Relaxed structures: In2AsSb

In In2AsSb, one In atom in 24 (site 6 of 8) was replaced by Mg, Ga or Hf. All runs used one cell of 48 atoms, in which the atoms and the lattice relaxed.

In2AsSb (Cm), relaxed in r2SCAN:
{"group": "Cm", "cell": {"a": 7.758, "b": 4.479, "c": 29.412, "beta": 95.05}, "sites": [["As", "2a", 0.154, 0, 0.462], ["As", "2a", 0.2813, 0, 0.8439], ["As", "2a", 0.2813, 0.5, 0.344], ["As", "2a", 0.4087, 0, 0.226], ["In", "2a", 0.0013, 0, 0.004], ["In", "2a", 0.1238, 0, 0.3714], ["In", "2a", 0.1238, 0.5, 0.8715], ["In", "2a", 0.2512, 0.5, 0.2534], ["In", "2a", 0.2512, 0, 0.7537], ["In", "2a", 0.3739, 0.5, 0.6218], ["In", "2a", 0.3786, 0, 0.1358], ["In", "2a", 0.4964, 0, 0.4895], ["Sb", "2a", 0.0288, 0.5, 0.5864], ["Sb", "2a", 0.0334, 0, 0.1002], ["Sb", "2a", 0.1561, 0.5, 0.9684], ["Sb", "2a", 0.4061, 0.5, 0.7182]]}

In2AsSb (Cm), relaxed in PBEsol:
{"group": "Cm", "cell": {"a": 7.722, "b": 4.458, "c": 29.258, "beta": 95.06}, "sites": [["As", "2a", 0.0912, 0.5, 0.7737], ["As", "2a", 0.2186, 0, 0.6558], ["As", "2a", 0.2187, 0.5, 0.1559], ["As", "2a", 0.3461, 0.5, 0.538], ["In", "2a", 0.0037, 0.5, 0.511], ["In", "2a", 0.1213, 0.5, 0.8639], ["In", "2a", 0.1261, 0, 0.3784], ["In", "2a", 0.2487, 0.5, 0.2463], ["In", "2a", 0.2488, 0, 0.7464], ["In", "2a", 0.3762, 0, 0.1286], ["In", "2a", 0.3763, 0.5, 0.6288], ["In", "2a", 0.4986, 0.5, 0.9959], ["Sb", "2a", 0.094, 0, 0.282], ["Sb", "2a", 0.3439, 0, 0.0317], ["Sb", "2a", 0.4666, 0.5, 0.8997], ["Sb", "2a", 0.4713, 0, 0.4139]]}

In2AsSb (Cm), relaxed in r2SCAN+rVV10:
{"group": "Cm", "cell": {"a": 7.719, "b": 4.457, "c": 29.273, "beta": 95.05}, "sites": [["As", "2a", 0.0913, 0.5, 0.7739], ["As", "2a", 0.2186, 0, 0.656], ["As", "2a", 0.2187, 0.5, 0.156], ["As", "2a", 0.346, 0.5, 0.538], ["In", "2a", 0.0036, 0.5, 0.5107], ["In", "2a", 0.1214, 0.5, 0.8641], ["In", "2a", 0.1261, 0, 0.3782], ["In", "2a", 0.2488, 0.5, 0.2463], ["In", "2a", 0.2488, 0, 0.7466], ["In", "2a", 0.3762, 0, 0.1286], ["In", "2a", 0.3762, 0.5, 0.6287], ["In", "2a", 0.4987, 0.5, 0.996], ["Sb", "2a", 0.094, 0, 0.2819], ["Sb", "2a", 0.3439, 0, 0.0317], ["Sb", "2a", 0.4666, 0.5, 0.8998], ["Sb", "2a", 0.4713, 0, 0.4138]]}

In2AsSb (Cm), relaxed in HISS+SOC:
{"group": "Cm", "cell": {"a": 7.697, "b": 4.444, "c": 29.176, "beta": 95.05}, "sites": [["As", "2a", 0.1541, 0, 0.4622], ["As", "2a", 0.2813, 0, 0.844], ["As", "2a", 0.2813, 0.5, 0.344], ["As", "2a", 0.4086, 0, 0.2258], ["In", "2a", 0.0013, 0, 0.0038], ["In", "2a", 0.1239, 0.5, 0.8715], ["In", "2a", 0.1239, 0, 0.3715], ["In", "2a", 0.2511, 0.5, 0.2534], ["In", "2a", 0.2512, 0, 0.7536], ["In", "2a", 0.374, 0.5, 0.6219], ["In", "2a", 0.3785, 0, 0.1355], ["In", "2a", 0.4966, 0, 0.4897], ["Sb", "2a", 0.0289, 0.5, 0.5866], ["Sb", "2a", 0.0333, 0, 0.1], ["Sb", "2a", 0.1561, 0.5, 0.9684], ["Sb", "2a", 0.4061, 0.5, 0.7182]]}

In2AsSb (Cm), relaxed in HSE06:
{"group": "Cm", "cell": {"a": 7.743, "b": 4.484, "c": 29.376, "beta": 95.0}, "sites": [["As", "2a", 0.154, 0, 0.4623], ["As", "2a", 0.2811, 0, 0.8439], ["As", "2a", 0.2811, 0.5, 0.344], ["As", "2a", 0.4082, 0, 0.2257], ["In", "2a", 0.0019, 0, 0.0038], ["In", "2a", 0.1239, 0, 0.3715], ["In", "2a", 0.124, 0.5, 0.8715], ["In", "2a", 0.251, 0.5, 0.2533], ["In", "2a", 0.2516, 0, 0.7535], ["In", "2a", 0.3747, 0.5, 0.6219], ["In", "2a", 0.3787, 0, 0.1354], ["In", "2a", 0.4968, 0, 0.4898], ["Sb", "2a", 0.0289, 0.5, 0.5867], ["Sb", "2a", 0.0326, 0, 0.1], ["Sb", "2a", 0.1559, 0.5, 0.9684], ["Sb", "2a", 0.4056, 0.5, 0.7183]]}

Mg substituting for In (site 6 of 8) in In2AsSb (Cm), 1 in 24, relaxed in r2SCAN:
48
Lattice="-0.0011 -7.732 -0.0004 -6.6944 3.865 0.0007 2.2338 -1.2897 -29.4086" pbc="T T T"
In 0.001 -5.155 -29.286
In -2.231 -1.29 -29.275
In -4.462 2.576 -29.286
Sb 0 -5.155 -26.467
Sb -2.231 -1.29 -26.458
Sb -4.462 2.576 -26.466
In -2.231 -6.443 -25.395
In -4.464 -2.58 -25.394
In 0.003 -2.579 -25.395
As -2.23 -6.444 -22.76
As -4.462 -2.58 -22.76
As 0.002 -2.579 -22.76
In -2.23 -3.867 -21.941
In -4.461 -0.002 -21.942
In 0.002 -0.001 -21.941
As -2.229 -3.868 -19.296
As -4.46 -0.002 -19.298
As 0.003 -0.002 -19.296
In 0.003 -5.156 -18.478
In -2.229 -1.29 -18.477
In -4.46 2.574 -18.477
As 0.009 -5.152 -15.833
As -2.236 -1.287 -15.833
As -4.46 2.567 -15.833
In -2.216 -6.438 -15.004
In -4.461 -2.595 -15.004
In -0.01 -2.572 -15.004
Sb 0.056 -2.61 -12.18
Sb -4.462 -2.515 -12.18
Sb -2.285 1.255 -12.18
In -2.229 -3.869 -11.184
In 0.004 -0.001 -11.184
Mg -4.46 -0.002 -11.035
Sb -2.233 -3.866 -8.331
Sb -4.465 0 -8.273
Sb -0.001 0.001 -8.331
In 0.003 -5.152 -7.237
In -2.236 -1.287 -7.237
In -4.463 2.572 -7.236
As -0.013 -5.159 -4.585
As -4.466 -5.143 -4.585
As -2.224 -1.294 -4.585
In -4.465 -2.57 -3.783
In 0.004 -2.58 -3.784
In -2.239 1.285 -3.783
Sb -4.465 -2.573 -0.934
Sb 0.001 -2.578 -0.935
Sb -2.236 1.287 -0.934

Mg substituting for In (site 6 of 8) in In2AsSb (Cm), 1 in 24, relaxed in PBEsol:
48
Lattice="-0.0014 -7.6921 -0.0004 -6.6595 3.8449 0.0008 2.2226 -1.2832 -29.2814" pbc="T T T"
In 0.002 -5.13 -29.161
In -4.437 2.562 -29.16
In -2.217 -1.284 -29.144
Sb 0.001 -5.129 -26.357
Sb -4.438 2.562 -26.356
Sb -2.218 -1.284 -26.345
In -2.218 -6.409 -25.285
In -4.44 -2.568 -25.285
In 0.005 -2.567 -25.285
As -2.219 -6.411 -22.661
As -4.439 -2.567 -22.66
As 0.002 -2.566 -22.661
In -2.218 -3.848 -21.847
In -4.437 -0.003 -21.848
In 0.002 -0.002 -21.847
As -2.218 -3.848 -19.211
As -4.437 -0.002 -19.212
As 0.002 -0.002 -19.211
In 0.002 -5.13 -18.399
In -2.218 -1.284 -18.397
In -4.437 2.561 -18.398
As 0.009 -5.125 -15.763
As -2.226 -1.279 -15.762
As -4.437 2.553 -15.762
In -2.205 -6.404 -14.939
In -4.438 -2.582 -14.939
In -0.011 -2.558 -14.94
Sb 0.064 -2.601 -12.13
Sb -4.44 -2.491 -12.13
Sb -2.283 1.244 -12.13
In -2.219 -3.848 -11.145
In 0.003 -0.001 -11.145
Mg -4.438 -0.002 -10.958
Sb -2.222 -3.846 -8.308
Sb -0.001 0 -8.308
Sb -4.441 0 -8.213
In -4.441 -5.123 -7.203
In -0.006 -5.131 -7.204
In -2.215 -1.285 -7.204
As -4.442 -5.114 -4.564
As -0.014 -5.134 -4.564
As -2.209 -1.289 -4.564
In -4.441 -2.555 -3.766
In 0.007 -2.568 -3.766
In -2.229 1.277 -3.766
Sb -4.441 -2.559 -0.933
Sb 0.004 -2.566 -0.933
Sb -2.225 1.279 -0.933

Mg substituting for In (site 6 of 8) in In2AsSb (Cm), 1 in 24, relaxed in r2SCAN+rVV10:
48
Lattice="-0.0011 -7.6921 -0.0003 -6.6599 3.8451 0.0007 2.2221 -1.2829 -29.2803" pbc="T T T"
In 0.001 -5.129 -29.158
In -4.438 2.562 -29.157
In -2.218 -1.283 -29.143
Sb 0.001 -5.129 -26.353
Sb -4.438 2.563 -26.352
Sb -2.219 -1.283 -26.342
In -2.219 -6.409 -25.281
In -4.441 -2.567 -25.281
In 0.004 -2.566 -25.281
As -2.219 -6.411 -22.658
As -4.439 -2.566 -22.658
As 0.002 -2.565 -22.658
In -2.219 -3.847 -21.845
In -4.438 -0.002 -21.846
In 0.002 -0.001 -21.845
As -2.219 -3.847 -19.211
As -4.438 -0.002 -19.213
As 0.002 -0.001 -19.211
In 0.002 -5.129 -18.4
In -2.218 -1.283 -18.399
In -4.438 2.561 -18.399
As 0.009 -5.125 -15.766
As -2.226 -1.279 -15.765
As -4.438 2.554 -15.765
In -2.205 -6.404 -14.942
In -4.438 -2.581 -14.942
In -0.011 -2.558 -14.942
Sb 0.061 -2.599 -12.131
Sb -4.44 -2.495 -12.131
Sb -2.28 1.246 -12.131
In -2.219 -3.848 -11.138
In 0.002 -0.001 -11.138
Mg -4.438 -0.002 -10.974
Sb -2.222 -3.846 -8.301
Sb -0.001 0.001 -8.301
Sb -4.441 0 -8.229
In 0 -5.128 -7.202
In -2.221 -1.282 -7.202
In -4.44 2.563 -7.201
As -4.442 -5.115 -4.562
As -0.013 -5.134 -4.562
As -2.21 -1.288 -4.562
In -4.442 -2.555 -3.767
In 0.006 -2.568 -3.767
In -2.228 1.278 -3.767
Sb -4.441 -2.56 -0.933
Sb 0.003 -2.566 -0.933
Sb -2.225 1.28 -0.933

Ga substituting for In (site 6 of 8) in In2AsSb (Cm), 1 in 24, relaxed in r2SCAN:
48
Lattice="-0.0002 -7.7366 -0.0001 -6.6997 3.8681 0.0003 2.2341 -1.2899 -29.2097" pbc="T T T"
In 0.001 -5.158 -29.106
In -2.232 -1.29 -29.119
In -4.465 2.578 -29.105
Sb 0 -5.158 -26.288
Sb -2.233 -1.29 -26.297
Sb -4.466 2.579 -26.287
In -4.464 -2.578 -25.239
In -0.001 -2.578 -25.239
In -2.233 1.286 -25.239
As -4.465 -2.578 -22.598
As 0.001 -2.58 -22.598
As -2.234 1.288 -22.598
In -2.233 -3.869 -21.791
In -4.466 0 -21.781
In 0.001 0 -21.791
As -2.233 -3.869 -19.14
As -4.466 0 -19.126
As 0.001 0 -19.14
In -4.466 -5.153 -18.326
In -0.004 -5.161 -18.326
In -2.228 -1.292 -18.327
As -0.011 -5.165 -15.672
As -4.466 -5.145 -15.672
As -2.221 -1.296 -15.672
In -4.466 -2.561 -14.86
In 0.016 -2.588 -14.86
In -2.249 1.28 -14.86
Sb 0.097 -2.635 -12.017
Sb -4.466 -2.468 -12.017
Sb -2.33 1.233 -12.017
In -2.233 -3.869 -11.051
Ga -4.466 0 -11.074
In 0.001 0 -11.051
Sb -4.466 0 -8.395
Sb -2.233 -3.869 -8.239
Sb 0 0 -8.239
In 0.028 -5.142 -7.248
In -2.26 -1.274 -7.248
In -4.466 2.546 -7.248
As 0.01 -5.151 -4.602
As -2.244 -1.283 -4.602
As -4.467 2.566 -4.602
In -2.228 -6.444 -3.791
In -4.467 -2.585 -3.791
In -0.006 -2.576 -3.791
Sb -2.23 -6.445 -0.952
Sb -4.467 -2.583 -0.952
Sb -0.004 -2.577 -0.951

Ga substituting for In (site 6 of 8) in In2AsSb (Cm), 1 in 24, relaxed in PBEsol:
48
Lattice="0.0002 -7.7007 -0.0003 -6.6693 3.8505 0.0006 2.2251 -1.2847 -29.0619" pbc="T T T"
In 0.002 -5.135 -28.954
In -2.221 -1.285 -28.97
In -4.444 2.566 -28.953
Sb -4.444 -5.134 -26.153
Sb 0.001 -5.136 -26.154
Sb -2.22 -1.285 -26.165
In -4.442 -2.565 -25.102
In 0.001 -2.568 -25.103
In -2.222 1.279 -25.102
As -4.443 -2.566 -22.475
As 0.003 -2.568 -22.475
As -2.222 1.281 -22.475
In -2.221 -3.852 -21.677
In -4.444 -0.001 -21.666
In 0.002 -0.001 -21.677
As -2.222 -3.851 -19.037
As -4.445 -0.001 -19.022
As 0.002 -0.001 -19.037
In -4.445 -5.129 -18.237
In -0.003 -5.137 -18.237
In -2.217 -1.287 -18.238
As -4.445 -5.121 -15.591
As -0.011 -5.141 -15.591
As -2.211 -1.29 -15.592
In 0.016 -2.576 -14.793
In -4.445 -2.549 -14.793
In -2.238 1.274 -14.793
Sb 0.095 -2.622 -11.963
Sb -4.446 -2.458 -11.963
Sb -2.317 1.228 -11.963
In -2.222 -3.851 -11.002
Ga -4.446 0 -11.022
In 0.001 0 -11.002
Sb -4.446 0 -8.357
Sb -2.223 -3.851 -8.203
Sb 0 0 -8.203
In 0.029 -5.118 -7.212
In -2.251 -1.267 -7.212
In -4.446 2.534 -7.211
As 0.011 -5.128 -4.577
As -2.233 -1.277 -4.577
As -4.446 2.555 -4.577
In -2.217 -6.414 -3.775
In -4.446 -2.574 -3.775
In -0.006 -2.563 -3.774
Sb -2.218 -6.415 -0.949
Sb -4.446 -2.572 -0.949
Sb -0.004 -2.564 -0.949

Ga substituting for In (site 6 of 8) in In2AsSb (Cm), 1 in 24, relaxed in r2SCAN+rVV10:
48
Lattice="0.0001 -7.6981 -0.0002 -6.6669 3.8491 0.0004 2.2237 -1.2838 -29.071" pbc="T T T"
In 0.001 -5.133 -28.965
In -2.221 -1.284 -28.981
In -4.443 2.566 -28.964
Sb 0.001 -5.133 -26.162
Sb -2.22 -1.284 -26.174
Sb -4.443 2.566 -26.162
In -4.441 -2.564 -25.115
In 0 -2.566 -25.116
In -2.222 1.279 -25.115
As -4.442 -2.565 -22.486
As 0.002 -2.567 -22.486
As -2.222 1.281 -22.486
In -2.221 -3.85 -21.687
In -4.444 0 -21.676
In 0.002 -0.001 -21.687
As -2.221 -3.85 -19.047
As -4.444 0 -19.032
As 0.001 0 -19.047
In -4.444 -5.127 -18.24
In -0.004 -5.135 -18.24
In -2.217 -1.286 -18.241
As -4.444 -5.119 -15.597
As -0.011 -5.139 -15.597
As -2.21 -1.29 -15.597
In 0.016 -2.575 -14.792
In -4.444 -2.548 -14.792
In -2.237 1.274 -14.792
Sb 0.096 -2.622 -11.964
Sb -4.444 -2.455 -11.963
Sb -2.318 1.227 -11.963
In -2.222 -3.849 -10.999
Ga -4.444 0 -11.025
In 0 0 -10.999
Sb -4.444 0 -8.362
Sb -2.222 -3.849 -8.201
Sb 0 0 -8.201
In 0.03 -5.115 -7.213
In -2.251 -1.266 -7.213
In -4.444 2.532 -7.212
As 0.012 -5.125 -4.579
As -2.234 -1.276 -4.579
As -4.445 2.553 -4.578
In -2.216 -6.411 -3.775
In -4.444 -2.574 -3.775
In -0.006 -2.562 -3.774
Sb -2.217 -6.412 -0.95
Sb -4.444 -2.571 -0.95
Sb -0.005 -2.563 -0.949

Ga substituting for In (site 6 of 8) in In2AsSb (Cm), 1 in 24, relaxed in HISS+SOC:
48
Lattice="-0.0013 -7.677 0.0001 -6.6465 3.8374 -0.0002 2.2147 -1.2787 -28.9762" pbc="T T T"
In -0.001 -5.118 -28.877
In -2.216 -1.28 -28.888
In -4.431 2.559 -28.877
Sb -0.002 -5.117 -26.083
Sb -2.217 -1.279 -26.091
Sb -4.432 2.559 -26.083
In -4.431 -2.559 -25.046
In -0.002 -2.558 -25.046
In -2.216 1.277 -25.046
As -4.432 -2.558 -22.424
As -0.001 -2.559 -22.424
As -2.217 1.278 -22.424
In -2.217 -3.839 -21.619
In -4.432 0 -21.611
In 0 0 -21.619
As -2.217 -3.839 -18.987
As -4.432 0 -18.975
As -0.001 0 -18.987
In -4.433 -5.114 -18.178
In -0.005 -5.12 -18.178
In -2.212 -1.282 -18.179
As -4.433 -5.106 -15.542
As -0.012 -5.124 -15.542
As -2.206 -1.286 -15.543
In 0.014 -2.567 -14.737
In -4.432 -2.542 -14.737
In -2.231 1.271 -14.737
Sb 0.092 -2.612 -11.917
Sb -4.432 -2.452 -11.917
Sb -2.309 1.226 -11.917
In -2.217 -3.839 -10.963
Ga -4.432 -0.001 -10.98
In 0 0 -10.963
Sb -4.432 0 -8.317
Sb -2.217 -3.839 -8.174
Sb -0.001 0 -8.174
In 0.024 -5.104 -7.19
In -2.24 -1.266 -7.19
In -4.431 2.53 -7.19
As 0.008 -5.112 -4.563
As -2.226 -1.274 -4.563
As -4.432 2.547 -4.563
In -2.212 -6.395 -3.759
In -4.432 -2.565 -3.759
In -0.006 -2.556 -3.758
Sb -2.213 -6.396 -0.942
Sb -4.432 -2.563 -0.942
Sb -0.004 -2.557 -0.942

Ga substituting for In (site 6 of 8) in In2AsSb (Cm), 1 in 24, relaxed in HSE06:
48
Lattice="-0.0112 -7.7402 0.0016 -6.6864 3.8604 -0.0032 2.2183 -1.2807 -29.1771" pbc="T T T"
In -0.012 -5.158 -29.079
In -2.237 -1.291 -29.093
In -4.462 2.576 -29.082
Sb -4.485 -5.156 -26.266
Sb -0.024 -5.151 -26.264
Sb -2.247 -1.285 -26.275
In -4.47 -2.58 -25.226
In -0.011 -2.576 -25.224
In -2.237 1.288 -25.226
As -4.476 -2.579 -22.584
As -0.014 -2.574 -22.582
As -2.241 1.292 -22.584
In -2.244 -3.869 -21.772
In -4.47 -0.002 -21.765
In -0.008 0.005 -21.772
As -2.245 -3.869 -19.12
As -4.47 -0.002 -19.11
As -0.008 0.005 -19.12
In -4.475 -5.158 -18.305
In -0.018 -5.159 -18.303
In -2.234 -1.292 -18.305
As -2.228 -1.296 -15.65
As -4.475 -5.151 -15.65
As -0.024 -5.163 -15.648
In -4.469 -2.567 -14.837
In 0.007 -2.586 -14.834
In -2.248 1.281 -14.837
Sb 0.083 -2.63 -11.996
Sb -4.469 -2.478 -11.998
Sb -2.325 1.236 -11.998
Ga -4.462 -0.006 -11.06
In -0.011 -7.739 -11.033
In -2.237 -3.874 -11.035
Sb -4.467 -0.003 -8.378
Sb -2.243 -3.87 -8.228
Sb -0.006 0.004 -8.228
In 0.019 -5.145 -7.241
In -2.258 -1.278 -7.242
In -4.458 2.543 -7.244
As -0.001 -5.152 -4.595
As -2.245 -1.286 -4.596
As -4.461 2.564 -4.598
In -2.235 -6.45 -3.783
In -4.465 -2.592 -3.785
In -0.009 -2.577 -3.782
Sb -2.238 -6.45 -0.948
Sb -4.467 -2.59 -0.949
Sb -0.009 -2.577 -0.946

Hf substituting for In (site 6 of 8) in In2AsSb (Cm), 1 in 24, relaxed in r2SCAN:
48
Lattice="0.0001 -7.7631 -0.0001 -6.7233 3.8817 0.0001 2.2416 -1.2942 -29.3183" pbc="T T T"
In 0 -5.175 -29.189
In -2.241 -1.294 -29.187
In -4.482 2.588 -29.188
Sb 0 -5.176 -26.37
Sb -2.24 -1.294 -26.369
Sb -4.482 2.588 -26.37
In -4.482 -2.588 -25.333
In 0.001 -2.588 -25.333
In -2.241 1.294 -25.333
As -4.481 -2.588 -22.69
As 0.001 -2.588 -22.69
As -2.24 1.293 -22.69
In -2.24 -3.882 -21.91
In -4.481 0 -21.907
In 0.001 0 -21.91
As -2.24 -3.882 -19.245
As -4.482 0 -19.242
As 0.001 0 -19.245
In -4.481 -5.174 -18.475
In 0 -5.176 -18.475
In -2.24 -1.295 -18.475
As 0.001 -5.176 -15.799
As -2.24 -1.294 -15.799
As -4.481 2.587 -15.798
In -2.238 -6.468 -15.04
In -4.481 -2.591 -15.04
In -0.002 -2.587 -15.04
Sb 0.066 -2.626 -12.165
Sb -4.481 -2.513 -12.164
Sb -2.305 1.256 -12.164
In -2.24 -3.882 -11.09
In 0.001 0 -11.09
Hf -4.482 0 -11.011
Sb -2.241 -3.881 -8.251
Sb 0 0 -8.251
Sb -4.482 0 -8.207
In -4.482 -5.152 -7.173
In -0.02 -5.187 -7.173
In -2.221 -1.305 -7.173
As -4.483 -5.172 -4.539
As -0.003 -5.176 -4.539
As -2.239 -1.295 -4.539
In -4.483 -2.586 -3.743
In 0.001 -2.588 -3.743
In -2.243 1.294 -3.743
Sb -4.482 -2.587 -0.909
Sb 0 -2.588 -0.909
Sb -2.242 1.294 -0.909

Hf substituting for In (site 6 of 8) in In2AsSb (Cm), 1 in 24, relaxed in PBEsol:
48
Lattice="-0.0057 -7.7229 -0.0027 -6.6797 3.8565 0.0053 2.2441 -1.2956 -29.2152" pbc="T T T"
In 0.015 -5.159 -29.085
In -2.21 -1.3 -29.079
In -4.435 2.56 -29.079
Sb 0.009 -5.156 -26.282
Sb -2.216 -1.296 -26.277
Sb -4.441 2.564 -26.276
In -4.443 -2.586 -25.241
In 0.014 -2.583 -25.243
In -2.212 1.277 -25.241
As -4.445 -2.584 -22.609
As 0.011 -2.582 -22.611
As -2.215 1.279 -22.609
In -2.216 -3.871 -21.834
In -4.44 -0.012 -21.829
In 0.014 -0.008 -21.834
As -2.219 -3.87 -19.179
As -4.444 -0.009 -19.173
As 0.011 -0.006 -19.179
In -4.446 -5.158 -18.409
In 0.008 -5.157 -18.412
In -2.214 -1.297 -18.41
As 0.009 -5.154 -15.745
As -2.219 -1.294 -15.744
As -4.442 2.563 -15.74
In -2.215 -6.443 -14.991
In -4.443 -2.59 -14.988
In 0.008 -2.58 -14.991
Sb 0.074 -2.618 -12.128
Sb -4.451 -2.498 -12.125
Sb -2.292 1.24 -12.125
In 0.003 -7.727 -11.046
In -2.223 -3.868 -11.044
Hf -4.448 -0.007 -10.955
Sb -2.231 -3.863 -8.222
Sb -4.453 -0.004 -8.174
Sb 0 0 -8.222
In -0.022 -5.161 -7.144
In -4.457 -5.13 -7.141
In -2.204 -1.303 -7.138
As -4.456 -5.151 -4.517
As -0.003 -5.152 -4.52
As -2.223 -1.292 -4.514
In -4.451 -2.579 -3.725
In 0.006 -2.579 -3.728
In -2.222 1.282 -3.725
Sb -4.459 -2.576 -0.905
Sb -0.002 -2.574 -0.908
Sb -2.229 1.286 -0.905

Hf substituting for In (site 6 of 8) in In2AsSb (Cm), 1 in 24, relaxed in r2SCAN+rVV10:
48
Lattice="0 -7.7243 -0.0001 -6.6895 3.8622 0.0002 2.2306 -1.2878 -29.1789" pbc="T T T"
In 0 -5.15 -29.048
In -2.229 -1.288 -29.044
In -4.459 2.575 -29.048
Sb 0 -5.15 -26.245
Sb -2.229 -1.288 -26.242
Sb -4.459 2.575 -26.245
In -4.46 -2.575 -25.209
In 0.001 -2.576 -25.209
In -2.23 1.288 -25.209
As -4.459 -2.575 -22.577
As 0.001 -2.576 -22.577
As -2.229 1.287 -22.577
In -2.229 -3.863 -21.805
In -4.459 -0.001 -21.803
In 0.001 -0.001 -21.805
As -2.229 -3.863 -19.152
As 0.001 -0.001 -19.152
As -4.459 0 -19.149
In 0 -5.151 -18.389
In -4.459 -5.149 -18.389
In -2.228 -1.288 -18.389
As 0.002 -5.15 -15.725
As -2.23 -1.288 -15.725
As -4.459 2.573 -15.724
In -2.226 -6.436 -14.973
In -4.459 -2.579 -14.973
In -0.002 -2.573 -14.974
Sb 0.066 -2.613 -12.114
Sb -4.458 -2.499 -12.114
Sb -2.294 1.249 -12.114
In -2.229 -3.863 -11.042
Hf -4.459 0 -10.952
In 0.001 -0.001 -11.042
Sb -2.23 -3.862 -8.217
Sb -4.46 0 -8.16
Sb 0 0 -8.217
In -0.023 -5.162 -7.137
In -4.46 -5.123 -7.136
In -2.207 -1.3 -7.137
As -0.004 -5.151 -4.514
As -4.46 -5.145 -4.514
As -2.227 -1.289 -4.514
In -4.46 -2.572 -3.726
In 0.001 -2.576 -3.726
In -2.233 1.287 -3.726
Sb -4.46 -2.573 -0.906
Sb 0.001 -2.575 -0.906
Sb -2.231 1.287 -0.906

Hf substituting for In (site 6 of 8) in In2AsSb (Cm), 1 in 24, relaxed in HSE06:
48
Lattice="-0.0002 -7.7605 0 -6.7205 3.8801 0 2.2402 -1.2934 -29.3172" pbc="T T T"
In 0 -5.174 -29.193
In -2.24 -1.293 -29.19
In -4.481 2.587 -29.193
Sb 0 -5.174 -26.376
Sb -2.24 -1.293 -26.374
Sb -4.48 2.587 -26.376
In -4.481 -2.587 -25.344
In 0.001 -2.587 -25.344
In -2.24 1.294 -25.344
As -4.481 -2.587 -22.7
As 0 -2.587 -22.7
As -2.24 1.293 -22.7
In -2.24 -3.88 -21.914
In -4.48 0 -21.912
In 0 0 -21.914
As -2.24 -3.88 -19.247
As -4.48 0 -19.246
As 0 0 -19.247
In -0.001 -5.174 -18.469
In -2.239 -1.294 -18.469
In -4.48 2.587 -18.469
As 0 -5.174 -15.79
As -2.24 -1.294 -15.789
As -4.48 2.587 -15.79
In -4.48 -2.587 -15.041
In 0 -2.587 -15.041
In -2.24 1.293 -15.041
Sb 0.056 -2.619 -12.16
Sb -4.48 -2.522 -12.16
Sb -2.296 1.261 -12.16
In -2.24 -3.881 -11.074
In 0.001 0 -11.074
Hf -4.48 0 -11.005
Sb -2.24 -3.88 -8.245
Sb -4.481 0 -8.194
Sb 0 0 -8.245
In -0.022 -5.187 -7.168
In -4.481 -5.148 -7.168
In -2.218 -1.306 -7.168
As -4.481 -5.171 -4.538
As -0.003 -5.175 -4.538
As -2.238 -1.295 -4.538
In -4.481 -2.586 -3.743
In 0.001 -2.587 -3.743
In -2.241 1.293 -3.743
Sb -4.481 -2.586 -0.91
Sb 0.001 -2.587 -0.91
Sb -2.241 1.293 -0.91
